Relaxed structures: TiZn6

One point defect at a time was put into TiZn6: Zn vacancy (next to 1 Ti and 10 Zn); Ti-on-Zn antisite (next to 3 Ti and 8 Zn). The perfect cell has 28 atoms. Its lattice was held, and the atoms relaxed.

TiZn6 (R-3m), relaxed in PBEsol:
{"group": "R-3m", "cell": {"a": 4.177, "c": 20.668}, "sites": [["Ti", "3a", 0, 0, 0], ["Zn", "6c", 0, 0, 0.1311], ["Zn", "6c", 0, 0, 0.2566], ["Zn", "6c", 0, 0, 0.3933]]}

A neutral Zn vacancy (next to 1 Ti and 10 Zn) in TiZn6 (R-3m), 28-atom cell, relaxed in r2SCAN:
{"group": "R3m", "cell": {"a": 8.395, "c": 20.829}, "sites": [["Ti", "3a", 0, 0, 0.4969], ["Ti", "9b", 0.1721, 0.3443, 0.8349], ["Zn", "3a", 0, 0, 0.1016], ["Zn", "3a", 0, 0, 0.2393], ["Zn", "3a", 0, 0, 0.6304], ["Zn", "3a", 0, 0, 0.7542], ["Zn", "3a", 0, 0, 0.8809], ["Zn", "9b", 0.021, 0.5105, 0.6321], ["Zn", "9b", 0.1671, 0.3341, 0.7034], ["Zn", "9b", 0.1672, 0.3343, 0.4399], ["Zn", "9b", 0.1678, 0.3355, 0.2305], ["Zn", "9b", 0.1679, 0.3358, 0.5769], ["Zn", "9b", 0.1682, 0.3364, 0.0917]]}

A neutral Zn vacancy (next to 1 Ti and 10 Zn) in TiZn6 (R-3m), 28-atom cell, relaxed in PBEsol:
{"group": "R3m", "cell": {"a": 8.354, "c": 20.668}, "sites": [["Ti", "3a", 0, 0, 0.4968], ["Ti", "9b", 0.1735, 0.347, 0.835], ["Zn", "3a", 0, 0, 0.0981], ["Zn", "3a", 0, 0, 0.2404], ["Zn", "3a", 0, 0, 0.6301], ["Zn", "3a", 0, 0, 0.754], ["Zn", "3a", 0, 0, 0.88], ["Zn", "9b", 0.0009, 0.5004, 0.3698], ["Zn", "9b", 0.0226, 0.5113, 0.6323], ["Zn", "9b", 0.1675, 0.3351, 0.4401], ["Zn", "9b", 0.1678, 0.3355, 0.2318], ["Zn", "9b", 0.1682, 0.3363, 0.5758], ["Zn", "9b", 0.1686, 0.3373, 0.0925]]}

A neutral Ti-on-Zn antisite (next to 3 Ti and 8 Zn) in TiZn6 (R-3m), 28-atom cell, relaxed in r2SCAN:
{"group": "R3m", "cell": {"a": 8.395, "c": 20.829}, "sites": [["Ti", "3a", 0, 0, 0.2431], ["Ti", "3a", 0, 0, 0.5001], ["Ti", "9b", 0.1753, 0.3506, 0.833], ["Zn", "3a", 0, 0, 0.0964], ["Zn", "3a", 0, 0, 0.3692], ["Zn", "3a", 0, 0, 0.6307], ["Zn", "3a", 0, 0, 0.7543], ["Zn", "3a", 0, 0, 0.8842], ["Zn", "9b", 0.002, 0.501, 0.6308], ["Zn", "9b", 0.0046, 0.5023, 0.3689], ["Zn", "9b", 0.1677, 0.3354, 0.4468], ["Zn", "9b", 0.1689, 0.3378, 0.5784], ["Zn", "9b", 0.1694, 0.3389, 0.0892], ["Zn", "9b", 0.1725, 0.3451, 0.2269]]}

A neutral Ti-on-Zn antisite (next to 3 Ti and 8 Zn) in TiZn6 (R-3m), 28-atom cell, relaxed in PBEsol:
{"group": "R3m", "cell": {"a": 8.354, "c": 20.668}, "sites": [["Ti", "3a", 0, 0, 0.2409], ["Ti", "3a", 0, 0, 0.5001], ["Ti", "9b", 0.1758, 0.3516, 0.8329], ["Zn", "3a", 0, 0, 0.0948], ["Zn", "3a", 0, 0, 0.3683], ["Zn", "3a", 0, 0, 0.6308], ["Zn", "3a", 0, 0, 0.7547], ["Zn", "3a", 0, 0, 0.8841], ["Zn", "9b", 0.0008, 0.5004, 0.6309], ["Zn", "9b", 0.0049, 0.5025, 0.3686], ["Zn", "9b", 0.1678, 0.3356, 0.4461], ["Zn", "9b", 0.1694, 0.3388, 0.09], ["Zn", "9b", 0.1694, 0.3388, 0.5774], ["Zn", "9b", 0.1725, 0.3451, 0.2296]]}
